Relaxed structures: La2Sb

Films of La2Sb were cut with (001), (010), (100) or (110) faces. Each has the bulk's composition, and bare surfaces. The in-plane lattice was held at the bulk's, and all atoms relaxed.

The (010) surface of La2Sb (Pnma), 10.1 Å film, relaxed in r2SCAN:
24
Lattice="10.6851 0 0 0 7.3403 0 0 0 20.5609" pbc="T T F"
La 9.977 2.624 6.48
La 6.051 6.294 6.48
Sb 6.692 2.202 6.679
La 3.4 2.783 6.665
Sb 9.336 5.872 6.679
La 1.943 6.454 6.665
Sb 1.314 1.429 8.945
Sb 4.029 5.099 8.945
La 8.61 0.611 9.081
La 4.714 1.073 9.092
La 7.417 4.281 9.081
La 0.628 4.743 9.092
La 10.057 2.597 11.469
La 3.268 3.06 11.479
La 5.971 6.267 11.469
La 2.075 6.73 11.479
Sb 6.657 2.242 11.616
Sb 9.371 5.912 11.616
La 8.742 0.887 13.896
Sb 1.349 1.469 13.882
La 7.285 4.557 13.896
Sb 3.993 5.139 13.882
La 4.634 1.046 14.081
La 0.708 4.716 14.081

The (010) surface of La2Sb (Pnma), 10.1 Å film, relaxed in PBEsol:
24
Lattice="10.4773 0 0 0 6.8805 0 0 0 20.5609" pbc="T T F"
La 9.759 2.315 6.452
La 5.957 5.755 6.452
Sb 6.509 2.164 6.59
La 3.239 2.573 6.615
Sb 9.207 5.604 6.59
La 2 6.013 6.615
Sb 1.253 1.291 8.928
Sb 3.986 4.731 8.928
La 8.322 0.625 9.088
La 4.63 1.133 9.065
La 7.394 4.065 9.088
La 0.609 4.574 9.065
La 9.869 2.307 11.496
La 3.083 2.816 11.472
La 5.847 5.747 11.496
La 2.155 6.256 11.472
Sb 6.492 2.149 11.633
Sb 9.224 5.59 11.633
La 8.478 0.868 13.946
La 7.238 4.308 13.946
Sb 1.27 1.276 13.971
Sb 3.968 4.716 13.971
La 4.521 1.125 14.109
La 0.718 4.566 14.109

The (100) surface of La2Sb (Pnma), 10.3 Å film, relaxed in r2SCAN:
18
Lattice="4.9584 0 0 0 10.6851 0 0 0 22.0807" pbc="T T F"
La 1.24 8.705 6.185
Sb 1.24 1.141 7.2
La 1.24 4.735 7.32
Sb 3.719 6.891 7.321
La 3.719 10.051 8.52
La 3.719 2.728 8.63
La 1.24 7.697 9.496
Sb 1.24 3.967 10.447
La 1.24 0.655 10.962
La 3.719 5.998 11.119
Sb 3.719 9.31 11.633
La 3.719 2.355 12.585
La 1.24 8.071 13.451
La 1.24 4.708 13.561
Sb 1.24 1.548 14.76
La 3.719 10.078 14.761
Sb 3.719 6.484 14.881
La 3.719 3.362 15.896

The (100) surface of La2Sb (Pnma), 10.3 Å film, relaxed in PBEsol:
18
Lattice="5.0406 0 0 0 10.4773 0 0 0 22.0807" pbc="T T F"
La 1.26 8.409 6.459
Sb 1.26 1.092 7.338
La 1.26 4.68 7.356
Sb 3.78 6.702 7.681
La 3.78 9.934 8.582
La 3.78 2.7 8.691
La 1.26 7.585 9.66
Sb 1.26 3.919 10.427
La 1.26 0.643 10.952
La 3.78 5.882 11.129
Sb 3.78 9.158 11.654
La 3.78 2.346 12.421
La 1.26 7.939 13.39
La 1.26 4.696 13.499
Sb 1.26 1.463 14.399
Sb 3.78 6.331 14.743
La 3.78 9.919 14.724
La 3.78 3.171 15.621

The (110) surface of La2Sb (Pnma), 8.1 Å film, relaxed in r2SCAN:
24
Lattice="8.8517 0 0 0 10.6851 0 0 0 20.6401" pbc="T T F"
Sb 3.959 9.341 6.556
La 3.588 6.155 7.199
La 6.909 7.991 7.263
La 6.522 0.51 7.441
La 3.096 1.662 7.427
Sb 5.563 3.699 8.063
La 1 9.708 8.312
Sb 0.698 6.485 8.589
La 8.781 3.335 8.893
La 3.827 8.888 9.813
La 6.286 6.126 10.209
Sb 6.987 9.488 10.18
La 2.988 4.559 10.431
Sb 2.287 1.197 10.46
La 5.447 1.797 10.827
La 0.493 7.351 11.747
Sb 8.577 4.2 12.051
La 8.275 0.977 12.328
Sb 3.712 6.986 12.577
La 6.179 9.023 13.213
La 2.752 10.175 13.199
La 2.365 2.694 13.377
La 5.687 4.53 13.441
Sb 5.316 1.344 14.084

The (110) surface of La2Sb (Pnma), 8.1 Å film, relaxed in PBEsol:
24
Lattice="8.5293 0 0 0 10.4773 0 0 0 20.6401" pbc="T T F"
Sb 3.676 9.062 6.67
La 3.196 5.924 6.959
La 6.147 0.552 7.413
La 3.2 1.726 7.432
La 6.431 7.457 7.465
Sb 5.525 3.892 7.993
La 0.773 9.667 8.372
Sb 0.681 6.477 8.721
La 0.144 3.253 8.842
La 3.448 8.526 9.876
La 2.818 4.501 10.173
Sb 6.568 9.301 10.173
Sb 2.369 1.176 10.467
La 6.119 5.976 10.467
La 5.489 1.951 10.765
La 0.264 7.225 11.798
Sb 8.256 4 11.919
La 8.164 0.811 12.268
Sb 3.412 6.585 12.647
La 2.506 3.02 13.175
La 5.736 8.752 13.208
La 2.79 9.925 13.227
La 5.741 4.553 13.681
Sb 5.26 1.415 13.97
